Relaxed structures: Al2BAs3

Films of Al2BAs3 were cut with (010) or (100) faces. Each has the bulk's composition, and bare surfaces. Indices refer to the conventional cell of the ordered crystal (Imm2). The in-plane lattice was held at the bulk's, and all atoms relaxed.

Al2BAs3 (Imm2), relaxed in HSE06 (our DFT code):
{"group": "Imm2", "cell": {"a": 3.76, "b": 11.417, "c": 5.464}, "sites": [["Al", "4d", 0, 0.3371, 0.9989], ["As", "2b", 0, 0.5, 0.7035], ["As", "4d", 0, 0.15, 0.7772], ["B", "2a", 0, 0, 0.9943]]}

Al2BAs3 (Imm2), relaxed in LDA (CP2K):
{"group": "Imm2", "cell": {"a": 3.728, "b": 11.311, "c": 5.411}, "sites": [["Al", "4d", 0, 0.3373, 0.0011], ["As", "2b", 0, 0.5, 0.2969], ["As", "4d", 0, 0.1501, 0.2227], ["B", "2a", 0, 0, 0.0055]]}

The (010) surface of Al2BAs3 (Imm2), 11.4 Å film, relaxed in HSE06 (our DFT code):
12
Lattice="5.4636 0 0 0 3.7605 0 0 0 22.4136" pbc="T T F"
As 1.615 1.88 6.406
Al 0.258 0 6.936
As 3.752 0 8.35
B 2.603 1.88 8.286
As 1.433 1.88 10.031
Al 5.364 0 10.242
Al 2.632 1.88 12.171
As 4.165 0 12.382
B 5.335 0 14.128
As 1.02 1.88 14.064
Al 2.989 1.88 15.478
As 4.347 0 16.007

The (010) surface of Al2BAs3 (Imm2), 11.4 Å film, relaxed in PBEsol (our DFT code):
12
Lattice="5.4601 0 0 0 3.7502 0 0 0 22.4136" pbc="T T F"
As 1.629 1.875 6.405
Al 0.269 0 6.971
B 2.597 1.875 8.284
As 3.738 0 8.355
As 1.431 1.875 10.024
Al 5.352 0 10.245
Al 2.622 1.875 12.169
As 4.161 0 12.389
B 5.327 0 14.13
As 1.008 1.875 14.059
Al 2.999 1.875 15.443
As 4.359 0 16.009

The (010) surface of Al2BAs3 (Imm2), 11.4 Å film, relaxed in r2SCAN (our DFT code):
12
Lattice="5.4638 0 0 0 3.7704 0 0 0 22.4136" pbc="T T F"
As 1.609 1.885 6.403
Al 0.253 0 6.912
As 3.762 0 8.342
B 2.599 1.885 8.285
As 1.432 1.885 10.041
Al 5.37 0 10.238
Al 2.639 1.885 12.176
As 4.164 0 12.372
B 5.331 0 14.128
As 1.03 1.885 14.072
Al 2.985 1.885 15.502
As 4.341 0 16.011

The (010) surface of Al2BAs3 (Imm2), 11.4 Å film, relaxed in LDA (CP2K):
12
Lattice="5.4085 0 0 0 3.728 0 0 0 22.4136" pbc="T T F"
As 1.612 1.864 6.443
Al 0.258 0 6.981
B 2.574 1.864 8.313
As 3.707 0 8.374
As 1.416 1.864 10.043
Al 5.306 0 10.247
Al 2.602 1.864 12.167
As 4.12 0 12.371
As 1.003 1.864 14.039
B 5.278 0 14.101
Al 2.963 1.864 15.433
As 4.316 0 15.97

The (100) surface of Al2BAs3 (Imm2), 11.2 Å film, relaxed in HSE06 (our DFT code):
36
Lattice="11.4174 0 0 0 5.4636 0 0 0 22.3732" pbc="T T F"
As 4.089 1.52 6.221
As 7.329 1.52 6.221
As 0 1.024 6.527
Al 1.931 2.435 6.907
Al 9.487 2.435 6.907
B 5.709 2.435 7.042
Al 3.884 0.105 8.24
Al 7.534 0.105 8.24
As 1.74 4.357 8.332
As 9.677 4.357 8.332
B 0 0.045 8.419
As 5.709 3.902 8.492
As 0 1.173 10.237
As 4.011 1.556 10.226
As 7.407 1.556 10.226
Al 1.887 2.79 10.244
Al 9.531 2.79 10.244
B 5.709 2.773 10.323
B 0 0.041 12.05
Al 3.822 0.058 12.129
Al 7.595 0.058 12.129
As 5.709 3.905 12.136
As 1.698 4.288 12.148
As 9.719 4.288 12.148
As 0 1.17 13.881
As 3.969 1.625 14.041
As 7.449 1.625 14.041
B 5.709 2.777 13.955
Al 1.825 2.837 14.133
Al 9.592 2.837 14.133
B 0 5.166 15.331
Al 3.778 5.167 15.467
Al 7.64 5.167 15.467
As 5.709 3.755 15.846
As 1.62 4.252 16.152
As 9.797 4.252 16.152

The (100) surface of Al2BAs3 (Imm2), 11.2 Å film, relaxed in PBEsol (our DFT code):
36
Lattice="11.4048 0 0 0 5.4601 0 0 0 22.3732" pbc="T T F"
As 4.093 1.518 6.223
As 7.311 1.518 6.223
As 0 1.008 6.543
Al 1.935 2.416 6.949
Al 9.469 2.416 6.949
B 5.702 2.423 7.063
Al 3.889 0.114 8.248
Al 7.516 0.114 8.248
As 1.741 4.369 8.334
As 9.664 4.369 8.334
B 0 0.048 8.43
As 5.702 3.893 8.503
As 0 1.174 10.234
As 4.014 1.561 10.234
As 7.391 1.561 10.234
Al 1.888 2.788 10.238
Al 9.516 2.788 10.238
B 5.702 2.779 10.335
B 0 0.049 12.039
Al 3.814 0.058 12.136
Al 7.591 0.058 12.136
As 5.702 3.904 12.139
As 1.689 4.291 12.139
As 9.716 4.291 12.139
As 0 1.163 13.87
B 5.702 2.778 13.943
As 3.962 1.639 14.039
As 7.443 1.639 14.039
Al 1.814 2.844 14.125
Al 9.591 2.844 14.125
B 0 5.153 15.311
Al 3.767 5.146 15.424
Al 7.638 5.146 15.424
As 5.702 3.738 15.83
As 1.609 4.248 16.15
As 9.796 4.248 16.15

The (100) surface of Al2BAs3 (Imm2), 11.2 Å film, relaxed in r2SCAN (our DFT code):
36
Lattice="11.425 0 0 0 5.4638 0 0 0 22.3732" pbc="T T F"
As 4.085 1.518 6.222
As 7.34 1.518 6.222
As 0 1.032 6.512
Al 1.93 2.441 6.886
Al 9.495 2.441 6.886
B 5.712 2.438 7.028
Al 3.88 0.103 8.238
Al 7.545 0.103 8.238
As 1.744 4.35 8.328
As 9.681 4.35 8.328
B 0 0.046 8.408
As 5.712 3.909 8.477
As 0 1.179 10.238
As 4.007 1.552 10.225
As 7.418 1.552 10.225
Al 1.888 2.79 10.244
Al 9.537 2.79 10.244
B 5.712 2.769 10.318
B 0 0.037 12.055
Al 3.825 0.058 12.129
Al 7.6 0.058 12.129
As 5.712 3.911 12.136
As 1.706 4.284 12.149
As 9.719 4.284 12.149
As 0 1.177 13.896
As 3.969 1.618 14.046
As 7.456 1.618 14.046
B 5.712 2.778 13.965
Al 1.832 2.835 14.136
Al 9.593 2.835 14.136
B 0 5.169 15.345
Al 3.783 5.173 15.487
Al 7.642 5.173 15.487
As 5.712 3.763 15.861
As 1.627 4.25 16.151
As 9.798 4.25 16.151

The (100) surface of Al2BAs3 (Imm2), 11.2 Å film, relaxed in LDA (CP2K):
36
Lattice="11.3148 0 0 0 5.4085 0 0 0 22.3732" pbc="T T F"
As 4.06 1.499 6.258
As 7.254 1.499 6.258
As 0 0.991 6.565
Al 1.916 2.401 6.951
Al 9.399 2.401 6.951
B 5.657 2.412 7.083
Al 3.851 0.11 8.266
Al 7.464 0.11 8.266
B 0 0.046 8.448
As 1.726 4.319 8.355
As 9.588 4.319 8.355
As 5.657 3.866 8.517
As 0 1.166 10.243
As 3.977 1.544 10.236
As 7.338 1.544 10.236
Al 1.872 2.764 10.248
Al 9.443 2.764 10.248
B 5.657 2.752 10.336
B 0 0.048 12.037
Al 3.786 0.06 12.125
Al 7.529 0.06 12.125
As 5.657 3.87 12.131
As 1.681 4.248 12.137
As 9.634 4.248 12.137
As 0 1.161 13.856
B 5.657 2.751 13.925
As 3.931 1.615 14.018
As 7.384 1.615 14.018
Al 1.807 2.815 14.108
Al 9.508 2.815 14.108
B 0 5.116 15.291
Al 3.742 5.105 15.422
Al 7.573 5.105 15.422
As 5.657 3.696 15.808
As 1.597 4.203 16.115
As 9.718 4.203 16.115
